Sc2Pt11AuIn2 (I4/mmm)

This crystal was derived from ScPt6In (P4/mmm) by replacing 8.33% of the Pt by Au in an ordered pattern.

We optimised the atoms and lattice with plane-wave r2SCAN in VASP, keeping the symmetry. For comparison we relaxed it with PBEsol (Quantum ESPRESSO), the machine-learned potential PET-OMAD-S and vdW-DF2 (VASP).

Computing times, on virtual CPUs of a shared Intel Xeon server
Method | k-points | One run
r2SCAN (VASP) | 6×6×6 | not given
PBEsol (Quantum ESPRESSO) | 6×6×6 | 4.9 min on 16 CPUs
vdW-DF2 (VASP) | 6×6×6 | not given
PET-OMAD-S | n/a | under 1 s on 1 CPU
One run is the wall time to compute the 16-atom cell from scratch, at fixed geometry with those k-points, plus any analysis of its bands, orbitals and charges, which differs between methods.

vdW-DF2 is the second nonlocal van der Waals functional, made for molecules. The density of states is a broadened average over interpolated bands, and can be 20% or more from the value at the Fermi level itself.

Method | Formation energy (eV/atom) | Volume per atom (Å³) | Bulk modulus (GPa) | Density of states within 0.4 eV of E_F (states/eV per atom)
r2SCAN | −0.762 | 16.16 | n/a | 0.53
PBEsol | n/a | 15.76 | n/a | 0.54
PET-OMAD-S | −0.694 | 15.80 | 186 | n/a
vdW-DF2 | −0.653 | 18.21 | n/a | 0.64

It has no band gap in r2SCAN, and the states at the Fermi level are mainly Pt d.

At 0 K, PET-OMAD-S finds no imaginary vibration in a supercell of 64 atoms.

The crystal is tetragonal (I4/mmm). Its primitive cell in extended XYZ format, in Å:
16
Lattice="-4.027 4.027 0 -4.027 -4.027 0 4.027 0 7.9723" pbc="T T T"
Sc 0 0 0
Sc -4.027 0 0
In 0 0 3.986
In -4.027 0 3.986
Au -2.013 -2.013 0
Pt -2.013 2.013 0
Pt -2.013 -2.013 3.973
Pt -2.013 2.013 4
Pt -4.035 -2.013 1.972
Pt -4.019 2.013 1.972
Pt 0.008 2.013 6.001
Pt -0.008 -2.013 6.001
Pt -6.04 -0.008 1.972
Pt -2.013 0.008 1.972
Pt 2.013 0.008 6.001
Pt -2.013 -0.008 6.001